Relaxed structures: SiO2

Shear strain was applied to SiO2 between [11-20] and [1-100]. The strain is the decrease of the right angle between them, in hundredths of a radian. Only the atoms relaxed in the strained cells.

SiO2 (P6222), +1.5% shear strain between [11-20] and [1-100], relaxed in PBE (Quantum ESPRESSO):
{"group": "P2", "cell": {"a": 5.074, "b": 5.588, "c": 5.107, "beta": 119.35}, "sites": [["O", "2e", 0.2078, 0.4997, 0.7913], ["O", "2e", 0.2082, 0.833, 0.4154], ["O", "2e", 0.416, 0.1673, 0.2089], ["Si", "1b", 0, 0.6651, 0.5], ["Si", "1c", 0.5, 0.3341, 0], ["Si", "1d", 0.5, 0.0008, 0.5]]}

SiO2 (P6222), +3% shear strain between [11-20] and [1-100], relaxed in PBE (Quantum ESPRESSO):
{"group": "P2", "cell": {"a": 5.041, "b": 5.588, "c": 5.108, "beta": 118.71}, "sites": [["O", "2e", 0.2076, 0.4994, 0.7906], ["O", "2e", 0.2084, 0.8326, 0.4148], ["O", "2e", 0.416, 0.168, 0.2099], ["Si", "1b", 0, 0.6635, 0.5], ["Si", "1c", 0.5, 0.335, 0], ["Si", "1d", 0.5, 0.0015, 0.5]]}

SiO2 (P6222), +4.5% shear strain between [11-20] and [1-100], relaxed in PBE (Quantum ESPRESSO):
{"group": "P2", "cell": {"a": 5.008, "b": 5.588, "c": 5.108, "beta": 118.05}, "sites": [["O", "2e", 0.2074, 0.4992, 0.7901], ["O", "2e", 0.2086, 0.8322, 0.414], ["O", "2e", 0.4161, 0.1686, 0.2109], ["Si", "1b", 0, 0.6619, 0.5], ["Si", "1c", 0.5, 0.3358, 0], ["Si", "1d", 0.5, 0.0023, 0.5]]}
